Relaxed structures: CuTa2O6

Films of CuTa2O6 with (001) faces were cut to different thicknesses. Each has the bulk's composition, and bare surfaces. Indices refer to the conventional cell of the ordered crystal (P-1). The in-plane lattice was held at the bulk's, and all atoms relaxed.

CuTa2O6 (P-1), spin-polarized, not the ground state, relaxed in r2SCAN+D3(BJ)-ATM:
{"group": "P-1", "cell": {"a": 3.841, "b": 5.146, "c": 6.425, "alpha": 67.55, "beta": 79.12, "gamma": 71.02}, "sites": [["Cu", "1a", 0, 0, 0], ["O", "2i", 0.0143, 0.684, 0.2947], ["O", "2i", 0.2456, 0.2044, 0.1004], ["O", "2i", 0.3131, 0.8218, 0.5729], ["Ta", "2i", 0.1689, 0.2765, 0.3614]]}

The (001) surface of CuTa2O6 (P-1), 5.9 Å film, spin-polarized, not the ground state, relaxed in HSE06:
9
Lattice="5.1754 0.007 0 -1.2634 3.6464 0 0 0 18.073" pbc="T T F"
O -0.634 2.096 6.092
Ta 5.059 0.223 6.723
O 2.259 3.401 7.468
O 0.974 0.552 8.079
Cu 1.171 3.315 9.036
O 2.631 2.431 9.994
O 0.082 3.229 10.605
Ta 3.721 2.767 11.35
O 4.239 0.887 11.981

The (001) surface of CuTa2O6 (P-1), 5.9 Å film, spin-polarized, not the ground state, relaxed in PBEsol:
9
Lattice="5.1569 0 0 -1.2638 3.6485 0 0 0 18.073" pbc="T T F"
O -0.626 2.106 6.138
Ta 5.043 0.221 6.752
O 2.22 3.395 7.476
O 0.97 0.559 8.128
Cu 1.162 3.314 9.036
O 2.617 2.42 9.945
O 0.104 3.232 10.597
Ta 3.701 2.758 11.321
O 4.214 0.873 11.935

The (001) surface of CuTa2O6 (P-1), 5.9 Å film, spin-polarized, not the ground state, relaxed in r2SCAN:
9
Lattice="5.158 0.0071 0 -1.2591 3.6383 0 0 0 18.073" pbc="T T F"
O -0.611 2.167 6.153
Ta 5.039 0.291 6.779
O 2.202 3.449 7.453
O 0.928 0.605 8.183
Cu 1.167 3.307 9.036
O 2.664 2.371 9.89
O 0.132 3.166 10.62
Ta 3.712 2.693 11.294
O 4.203 0.809 11.919

The (001) surface of CuTa2O6 (P-1), 5.9 Å film, spin-polarized, not the ground state, relaxed in r2SCAN+D3(BJ)-ATM:
9
Lattice="5.1467 0.0072 0 -1.2562 3.6314 0 0 0 18.073" pbc="T T F"
O -0.604 2.183 6.165
Ta 5.027 0.308 6.792
O 2.185 3.457 7.447
O 0.913 0.618 8.207
Cu 1.164 3.301 9.036
O 2.671 2.353 9.866
O 0.143 3.145 10.626
Ta 3.705 2.67 11.281
O 4.189 0.788 11.907

The (001) surface of CuTa2O6 (P-1), 11.9 Å film, spin-polarized, not the ground state, relaxed in HSE06:
18
Lattice="5.1754 0.007 0 -1.2634 3.6464 0 0 0 24.0077" pbc="T T F"
O -0.601 2.163 6.14
Ta 5.054 0.273 6.757
O 2.179 3.469 7.35
O 0.88 0.54 8.202
Cu 1.19 3.311 9
O 2.764 2.405 9.689
O 0.238 3.193 10.761
Ta 3.692 2.595 11.21
O 4.005 0.678 11.581
O 2.034 1.974 12.426
Ta 2.347 0.056 12.798
O -0.638 3.098 13.247
O 3.275 0.247 14.318
Cu 3.585 2.987 15.008
O -0.017 2.105 15.806
O 2.596 2.829 16.658
Ta 0.985 2.378 17.251
O 1.464 0.481 17.868

The (001) surface of CuTa2O6 (P-1), 11.9 Å film, spin-polarized, not the ground state, relaxed in PBEsol:
18
Lattice="5.1569 0 0 -1.2638 3.6485 0 0 0 24.0077" pbc="T T F"
O -0.605 2.176 6.217
Ta 5.03 0.275 6.819
O 2.134 3.468 7.396
O 0.869 0.548 8.281
Cu 1.174 3.313 9.031
O 2.73 2.408 9.69
O 0.251 3.197 10.769
Ta 3.677 2.587 11.217
O 3.996 0.675 11.578
O 2.017 1.969 12.429
Ta 2.336 0.057 12.791
O -0.659 3.095 13.239
O 3.283 0.236 14.318
Cu 3.576 2.979 14.976
O -0.013 2.096 15.726
O 2.615 2.824 16.612
Ta 0.983 2.369 17.188
O 1.461 0.467 17.79

The (001) surface of CuTa2O6 (P-1), 11.9 Å film, spin-polarized, not the ground state, relaxed in r2SCAN:
18
Lattice="5.158 0.0071 0 -1.2591 3.6383 0 0 0 24.0077" pbc="T T F"
O -0.606 2.247 6.209
Ta 5.016 0.358 6.823
O 2.124 3.536 7.38
O 0.839 0.622 8.292
Cu 1.169 3.341 9.023
O 2.747 2.397 9.666
O 0.246 3.194 10.762
Ta 3.678 2.589 11.193
O 3.995 0.677 11.577
O 2.024 1.969 12.43
Ta 2.34 0.057 12.814
O -0.645 3.083 13.246
O 3.272 0.248 14.342
Cu 3.59 2.943 14.984
O 0.021 2.017 15.716
O 2.635 2.749 16.628
Ta 1.002 2.288 17.185
O 1.466 0.392 17.799

The (001) surface of CuTa2O6 (P-1), 11.9 Å film, spin-polarized, not the ground state, relaxed in r2SCAN+D3(BJ)-ATM:
18
Lattice="5.1467 0.0072 0 -1.2562 3.6314 0 0 0 24.0077" pbc="T T F"
O -0.605 2.277 6.233
Ta 5 0.391 6.848
O 2.106 3.559 7.391
O 0.823 0.652 8.324
Cu 1.162 3.351 9.035
O 2.742 2.393 9.662
O 0.25 3.191 10.766
Ta 3.671 2.584 11.191
O 3.986 0.675 11.578
O 2.019 1.966 12.429
Ta 2.334 0.057 12.817
O -0.647 3.074 13.241
O 3.263 0.248 14.346
Cu 3.587 2.921 14.973
O 0.036 1.981 15.683
O 2.643 2.713 16.617
Ta 1.005 2.25 17.16
O 1.463 0.357 17.775

The (001) surface of CuTa2O6 (P-1), 17.8 Å film, spin-polarized, not the ground state, relaxed in HSE06:
27
Lattice="5.1754 0.007 0 -1.2634 3.6464 0 0 0 29.9424" pbc="T T F"
O -0.596 2.198 6.123
Ta 5.058 0.308 6.739
O 2.183 3.503 7.33
O 0.882 0.572 8.186
Cu 1.194 3.336 8.978
O 2.767 2.427 9.667
O 0.247 3.203 10.737
Ta 3.701 2.608 11.186
O 4.002 0.689 11.562
O 2.043 1.984 12.413
Ta 2.357 0.066 12.782
O -0.643 3.125 13.197
O 3.268 0.23 14.322
Cu 3.605 2.983 14.971
O 0.029 2.083 15.62
O 2.677 2.834 16.746
Ta 0.94 2.247 17.16
O 1.254 0.329 17.529
O 4.471 1.631 18.38
Ta 3.508 3.358 18.757
O 1.787 2.756 19.206
O -0.734 3.532 20.275
Cu 0.839 2.623 20.964
O 2.415 1.741 21.756
O -0.149 2.456 22.613
Ta 3.415 2.012 23.203
O 3.893 0.115 23.82

The (001) surface of CuTa2O6 (P-1), 17.8 Å film, spin-polarized, not the ground state, relaxed in PBEsol:
27
Lattice="5.1569 0 0 -1.2638 3.6485 0 0 0 29.9424" pbc="T T F"
O -0.605 2.156 6.211
Ta 5.03 0.255 6.813
O 2.134 3.448 7.389
O 0.869 0.528 8.275
Cu 1.173 3.297 9.026
O 2.728 2.399 9.689
O 0.254 3.179 10.765
Ta 3.68 2.574 11.214
O 3.987 0.66 11.579
O 2.02 1.955 12.436
Ta 2.341 0.043 12.796
O -0.669 3.101 13.213
O 3.27 0.202 14.342
Cu 3.588 2.979 14.971
O 0.012 2.106 15.601
O 2.688 2.856 16.729
Ta 0.941 2.266 17.146
O 1.262 0.354 17.507
O 4.452 1.648 18.363
Ta 3.496 3.384 18.729
O 1.765 2.778 19.177
O -0.71 3.558 20.254
Cu 0.845 2.66 20.916
O 2.414 1.78 21.667
O -0.116 2.509 22.553
Ta 3.409 2.054 23.129
O 3.888 0.153 23.732

The (001) surface of CuTa2O6 (P-1), 17.8 Å film, spin-polarized, not the ground state, relaxed in r2SCAN:
27
Lattice="5.158 0.0071 0 -1.2591 3.6383 0 0 0 29.9424" pbc="T T F"
O -0.619 2.278 6.202
Ta 5.003 0.389 6.815
O 2.11 3.567 7.372
O 0.825 0.652 8.285
Cu 1.155 3.372 9.015
O 2.732 2.432 9.66
O 0.236 3.22 10.753
Ta 3.668 2.618 11.186
O 3.974 0.705 11.573
O 2.013 1.997 12.432
Ta 2.332 0.085 12.814
O -0.668 3.129 13.216
O 3.248 0.257 14.359
Cu 3.593 2.977 14.971
O 0.038 2.051 15.584
O 2.695 2.817 16.726
Ta 0.955 2.223 17.128
O 1.273 0.31 17.51
O 4.471 1.61 18.369
Ta 3.517 3.335 18.756
O 1.791 2.726 19.189
O -0.705 3.514 20.282
Cu 0.871 2.575 20.927
O 2.461 1.656 21.658
O -0.083 2.379 22.571
Ta 3.441 1.926 23.127
O 3.905 0.03 23.741

The (001) surface of CuTa2O6 (P-1), 17.8 Å film, spin-polarized, not the ground state, relaxed in r2SCAN+D3(BJ)-ATM:
27
Lattice="5.1467 0.0072 0 -1.2562 3.6314 0 0 0 29.9424" pbc="T T F"
O -0.626 2.328 6.24
Ta 4.978 0.442 6.855
O 2.084 3.61 7.397
O 0.801 0.703 8.332
Cu 1.141 3.401 9.041
O 2.719 2.447 9.67
O 0.231 3.236 10.772
Ta 3.653 2.633 11.198
O 3.957 0.723 11.589
O 2.001 2.013 12.446
Ta 2.319 0.105 12.832
O -0.677 3.139 13.226
O 3.232 0.276 14.378
Cu 3.585 2.971 14.971
O 0.047 2.028 15.564
O 2.7 2.796 16.717
Ta 0.96 2.199 17.111
O 1.278 0.29 17.496
O 4.468 1.588 18.354
Ta 3.517 3.309 18.745
O 1.792 2.699 19.17
O -0.697 3.488 20.272
Cu 0.882 2.534 20.902
O 2.478 1.601 21.611
O -0.062 2.325 22.546
Ta 3.447 1.869 23.088
O 2.649 3.607 23.702
